Tetragonal HfFeNiSi2 from first principles

The starting structure is a calculated one from the Alexandria database (agm005018809).

Method
Structure relaxed by PBEsol in the program VASP. Relaxed separately: the hybrid HSE06 (VASP), the machine-learned potential PET-OMat-S and r2SCAN (VASP).

Computing times, on virtual CPUs of a shared Intel Xeon server
Method | k-points | One run
PBEsol (VASP) | 10×10×10 | 56 s on 1 CPU
r2SCAN (VASP) | 10×10×10 | 6 min on 1 CPU
r2SCAN-L (VASP) | 10×10×10 | 3.3 min on 1 CPU
HSE06 (VASP) | 8×8×8 | 11 min on 16 CPUs
RPA@r2SCAN (VASP) | n/a | 80 min on 16 CPUs
PET-OMat-S | n/a | under 1 s on 1 CPU
One run is the wall time to compute the 5-atom cell from scratch, at fixed geometry with those k-points, plus any analysis of its bands, orbitals and charges, which differs between methods. HSE06 (VASP) takes its exact exchange from every second k-point along each axis. The RPA's time for a cell covers about twenty starts of its program, on the primitive cell and several k-meshes, which count as one run.

The properties listed below are for a state with no moment on Fe or Ni. HSE06 tends to make a metal's bands too wide and its moments too large, so a GGA is often nearer to measurement. The density of states is a broadened average over interpolated bands, and can be 20% or more from the value at the Fermi level itself.

Structure
Tetragonal, I-4m2 (No. 119), with a = 3.699 Å, c = 9.610 Å
Si 4e (0, 0, 0.380)
Fe 2c (0, 1/2, 1/4)
Ni 2d (1/2, 0, 1/4)
Hf 2a (0, 0, 0)

Properties
Property | PBEsol | HSE06 | PET-OMat-S | r2SCAN
Formation energy (eV/atom) | −0.759 | −0.493 | −0.677 | −0.606
Volume per atom (Å³) | 13.15 | 13.13 | 13.48 | 13.23
Bulk modulus (GPa) | 200 | n/a | 188 | n/a
Density of states at E_F (states/eV per atom) | 0.58 | 0.27 | n/a | 0.48
Shear modulus (GPa) | 104 | n/a | 95 | n/a
Debye temperature from elasticity (K) | 483 | n/a | 464 | n/a
Highest phonon at Γ (cm⁻¹) | 531 | n/a | 510 | n/a

It has no band gap in PBEsol. It has none in HSE06 either. The hybrid HSE12s in the program VASP has no result, as it failed a test of convergence.

Stability
At 0 K, PBEsol finds no imaginary vibration at the zone centre. The RPA's numerical error is about 5 meV per atom in a crystal with a clear gap and 15 in one without, or at times three times that, so it doesn't resolve smaller differences. Its formation energies count from magnetic elements whose own energies can be 0.1 to 0.2 eV per atom off. In RPA@r2SCAN (VASP), at the PBEsol geometry and so with some strain energy, this crystal's formation energy from the elements is −0.558 eV/atom.